Computed properties of SnMo3Se2Te6 (Cm)

SnMo3Se2Te6 was modelled from WMo3Se2Te6 (Cm; itself made from MoTe2 by substitution) by replacing W by Sn.

Structure relaxed by rev-vdW-DF2 in the program VASP. Also run on that structure: r2SCAN+rVV10 (VASP).

Computing times, on virtual CPUs of a shared server
Method | k-points | One run
rev-vdW-DF2 (VASP) | 8×5×8 | 3.2 min on 16 CPUs
r2SCAN+rVV10 (VASP) | 8×5×8 | 6.3 min on 16 CPUs
One run is the wall time to compute the 12-atom cell from scratch, at fixed geometry with those k-points, plus any analysis of its bands, orbitals and charges, which differs between methods.

A machine-learned potential finds that this structure, once disturbed, distorts and gains at least 41 meV per atom. The density of states is a broadened average over interpolated bands, and can be 20% or more from the value at the Fermi level itself.

data_SnMo3Se2Te6
_symmetry_space_group_name_H-M 'Cm'
_symmetry_Int_Tables_number 8
_cell_length_a 28.285
_cell_length_b 3.519
_cell_length_c 6.398
_cell_angle_alpha 90
_cell_angle_beta 102.24
_cell_angle_gamma 90
loop_
_atom_site_label
_atom_site_fract_x
_atom_site_fract_y
_atom_site_fract_z
Se1 0.6869 0 0.3659
Se2 0.315 0 0.6679
Mo1 0.872 0 0.561
Mo2 0.127 0 0.4396
Mo3 0.3714 0 0.0444
Te1 0.4381 0 0.785
Te2 0.5586 0 0.2387
Te3 0.2 0 0.8041
Te4 0.9353 0 0.2825
Te5 0.8075 0 0.1651
Te6 0.0573 0 0.683
Sn1 0.6309 0 0.9629

Property | rev-vdW-DF2 | r2SCAN+rVV10
Formation energy (eV/atom) | −0.162 | n/a
Volume per atom (Å³) | 25.93 | n/a
Density of states within 0.4 eV of E_F (states/eV per atom) | 0.35 | 0.30

It has no band gap in rev-vdW-DF2, and the states at the Fermi level are mainly Mo d and Te p.